Relaxed structures: TiCo2Cu

Superlattices of TiCo2Cu and TiCo2Rh were built with (001) interfaces. Each has n planes of Cu and then n of Rh, and n was varied. Each stands free: its atoms and lattice relaxed, so the two kinds of layer share one in-plane lattice. The two pure crystals are given unstrained, in the same structure.

TiCo2Cu (P4/mmm), spin-polarized, relaxed in LDA (our DFT code):
{"group": "P4/mmm", "cell": {"a": 3.636, "c": 3.322}, "sites": [["Co", "2e", 0, 0.5, 0.5], ["Cu", "1c", 0.5, 0.5, 0], ["Ti", "1a", 0, 0, 0]]}

Ti2Co4CuRh (P4/mmm), 1 + 1 superlattice, spin-polarized, relaxed in LDA (our DFT code) (doubtful):
{"group": "P4/mmm", "cell": {"a": 3.606, "c": 6.941}, "sites": [["Co", "4i", 0, 0.5, 0.2575], ["Cu", "1d", 0.5, 0.5, 0.5], ["Rh", "1c", 0.5, 0.5, 0], ["Ti", "1a", 0, 0, 0], ["Ti", "1b", 0, 0, 0.5]]}

Ti2Co4CuRh (P4/mmm), 1 + 1 superlattice, spin-polarized, relaxed in r2SCAN (our DFT code) (doubtful):
{"group": "P4/mmm", "cell": {"a": 3.613, "c": 7.479}, "sites": [["Co", "4i", 0, 0.5, 0.2595], ["Cu", "1d", 0.5, 0.5, 0.5], ["Rh", "1c", 0.5, 0.5, 0], ["Ti", "1a", 0, 0, 0], ["Ti", "1b", 0, 0, 0.5]]}

Ti2Co4CuRh (P4/mmm), 2 + 2 superlattice, spin-polarized, relaxed in PBEsol (VASP):
{"group": "P4/mmm", "cell": {"a": 3.64, "c": 14.054}, "sites": [["Co", "2e", 0, 0.5, 0.5], ["Co", "2f", 0, 0.5, 0], ["Co", "4i", 0, 0.5, 0.2576], ["Cu", "2h", 0.5, 0.5, 0.3795], ["Rh", "2h", 0.5, 0.5, 0.1295], ["Ti", "2g", 0, 0, 0.1279], ["Ti", "2g", 0, 0, 0.3773]]}

Ti2Co4CuRh (P4/mmm), 2 + 2 superlattice, spin-polarized, relaxed in LDA (our DFT code):
{"group": "P4/mmm", "cell": {"a": 3.606, "c": 13.885}, "sites": [["Co", "2e", 0, 0.5, 0.5], ["Co", "2f", 0, 0.5, 0], ["Co", "4i", 0, 0.5, 0.2579], ["Cu", "2h", 0.5, 0.5, 0.3797], ["Rh", "2h", 0.5, 0.5, 0.1296], ["Ti", "2g", 0, 0, 0.1283], ["Ti", "2g", 0, 0, 0.3779]]}

Ti2Co4CuRh (P4/mmm), 2 + 2 superlattice, spin-polarized, relaxed in r2SCAN (our DFT code) (doubtful):
{"group": "P4/mmm", "cell": {"a": 3.65, "c": 14.647}, "sites": [["Co", "2e", 0, 0.5, 0.5], ["Co", "2f", 0, 0.5, 0], ["Co", "4i", 0, 0.5, 0.2612], ["Cu", "2h", 0.5, 0.5, 0.382], ["Rh", "2h", 0.5, 0.5, 0.1304], ["Ti", "2g", 0, 0, 0.1352], ["Ti", "2g", 0, 0, 0.3811]]}

TiCo2Rh (P4/mmm), relaxed in LDA (our DFT code):
{"group": "P4/mmm", "cell": {"a": 3.591, "c": 3.601}, "sites": [["Co", "2e", 0, 0.5, 0.5], ["Rh", "1c", 0.5, 0.5, 0], ["Ti", "1a", 0, 0, 0]]}
